Relaxed structures: Co3Ni7

A uniaxial stress strained Co3Ni7 along [100]. Positive strain is tensile. The atoms and the rest of the lattice relaxed, so that the only stress is the imposed one.

Co3Ni7 (Amm2), -1% uniaxial strain along [100], spin-polarized, relaxed in PBEsol (VASP):
{"group": "Amm2", "cell": {"a": 3.438, "b": 3.487, "c": 17.261}, "sites": [["Co", "2a", 0, 0, 0.0001], ["Co", "2a", 0, 0, 0.4009], ["Co", "2b", 0.5, 0, 0.0983], ["Ni", "2a", 0, 0, 0.199], ["Ni", "2a", 0, 0, 0.5998], ["Ni", "2a", 0, 0, 0.7996], ["Ni", "2b", 0.5, 0, 0.3012], ["Ni", "2b", 0.5, 0, 0.4995], ["Ni", "2b", 0.5, 0, 0.6993], ["Ni", "2b", 0.5, 0, 0.9]]}

Co3Ni7 (Amm2), +1% uniaxial strain along [100], spin-polarized, relaxed in PBEsol (VASP):
{"group": "Amm2", "cell": {"a": 3.508, "b": 3.463, "c": 17.131}, "sites": [["Co", "2a", 0, 0, 0.0001], ["Co", "2a", 0, 0, 0.599], ["Co", "2b", 0.5, 0, 0.9016], ["Ni", "2a", 0, 0, 0.2004], ["Ni", "2a", 0, 0, 0.4003], ["Ni", "2a", 0, 0, 0.801], ["Ni", "2b", 0.5, 0, 0.1001], ["Ni", "2b", 0.5, 0, 0.3008], ["Ni", "2b", 0.5, 0, 0.5003], ["Ni", "2b", 0.5, 0, 0.6989]]}

Co3Ni7 (Amm2), +2% uniaxial strain along [100], spin-polarized, relaxed in PBEsol (VASP):
{"group": "Amm2", "cell": {"a": 3.542, "b": 3.453, "c": 17.068}, "sites": [["Co", "2a", 0, 0, 0.0002], ["Co", "2a", 0, 0, 0.5989], ["Co", "2b", 0.5, 0, 0.9016], ["Ni", "2a", 0, 0, 0.2003], ["Ni", "2a", 0, 0, 0.4003], ["Ni", "2a", 0, 0, 0.801], ["Ni", "2b", 0.5, 0, 0.1001], ["Ni", "2b", 0.5, 0, 0.3008], ["Ni", "2b", 0.5, 0, 0.5002], ["Ni", "2b", 0.5, 0, 0.6989]]}

Co3Ni7 (Amm2), +2% uniaxial strain along [100], other dimensions held, spin-polarized, relaxed in PBEsol (VASP):
{"group": "Amm2", "cell": {"a": 3.542, "b": 3.474, "c": 17.194}, "sites": [["Co", "2a", 0, 0, 0.4011], ["Co", "2a", 0, 0, 0.9999], ["Co", "2b", 0.5, 0, 0.0983], ["Ni", "2a", 0, 0, 0.1989], ["Ni", "2a", 0, 0, 0.5997], ["Ni", "2a", 0, 0, 0.7997], ["Ni", "2b", 0.5, 0, 0.3012], ["Ni", "2b", 0.5, 0, 0.4997], ["Ni", "2b", 0.5, 0, 0.6992], ["Ni", "2b", 0.5, 0, 0.8999]]}
